Relaxed structures: NbCu2

The outermost plane of Cu on both faces of a (110) film of NbCu2 was replaced by Co, Ru or Ag. The film has 15 atoms in its cell. They relaxed, at the in-plane lattice that an earlier step gave it.

A (110) film of NbCu2, about 10 Å thick ({100} on the underlying cubic axes), relaxed in PBEsol:
15
Lattice="3.8272 0 0 -1.9136 5.5015 0 0 0 20.6544" pbc="T T F"
Nb 1.914 0 6.556
Cu 0 1.975 6.584
Cu 1.914 3.526 6.584
Nb 0 0 8.365
Cu 1.914 1.949 8.436
Cu 0 3.553 8.436
Nb 1.914 0 10.327
Cu 0 1.948 10.327
Cu 1.914 3.554 10.327
Cu 1.914 1.949 12.218
Cu 0 3.553 12.218
Nb 0 0 12.29
Nb 1.914 0 14.099
Cu 0 1.975 14.07
Cu 1.914 3.526 14.07

A (110) film of NbCu2, about 10 Å thick ({100} on the underlying cubic axes), with Co for the outermost Cu, relaxed in PBEsol:
15
Lattice="3.8272 0 0 -1.9136 5.5015 0 0 0 20.5432" pbc="T T F"
Nb 1.914 0 6.388
Co 0 1.864 6.649
Co 1.914 3.638 6.649
Nb 0 0 8.307
Cu 1.914 1.937 8.356
Cu 0 3.564 8.356
Nb 1.914 0 10.272
Cu 0 1.962 10.272
Cu 1.914 3.54 10.272
Nb 0 0 12.236
Cu 1.914 1.937 12.187
Cu 0 3.564 12.187
Co 0 1.864 13.894
Co 1.914 3.638 13.894
Nb 1.914 0 14.156

A (110) film of NbCu2, about 10 Å thick ({100} on the underlying cubic axes), with Ru for the outermost Cu, relaxed in PBEsol:
15
Lattice="3.8272 0 0 -1.9136 5.5015 0 0 0 20.5432" pbc="T T F"
Nb 1.914 0 6.203
Ru 0 1.779 6.445
Ru 1.914 3.722 6.445
Nb 0 0 8.325
Cu 1.914 1.93 8.318
Cu 0 3.571 8.318
Nb 1.914 0 10.272
Cu 0 1.967 10.272
Cu 1.914 3.535 10.272
Nb 0 0 12.218
Cu 1.914 1.93 12.225
Cu 0 3.571 12.225
Ru 0 1.779 14.098
Ru 1.914 3.722 14.098
Nb 1.914 0 14.34

A (110) film of NbCu2, about 10 Å thick ({100} on the underlying cubic axes), with Ag for the outermost Cu, relaxed in PBEsol:
15
Lattice="3.8272 0 0 -1.9136 5.5015 0 0 0 20.5432" pbc="T T F"
Ag 0 1.875 6.189
Ag 1.914 3.627 6.189
Nb 1.914 0 6.533
Nb 0 0 8.35
Cu 1.914 1.974 8.373
Cu 0 3.527 8.373
Nb 1.914 0 10.272
Cu 0 1.956 10.272
Cu 1.914 3.546 10.272
Nb 0 0 12.193
Cu 1.914 1.974 12.17
Cu 0 3.527 12.17
Nb 1.914 0 14.01
Ag 0 1.875 14.354
Ag 1.914 3.627 14.354
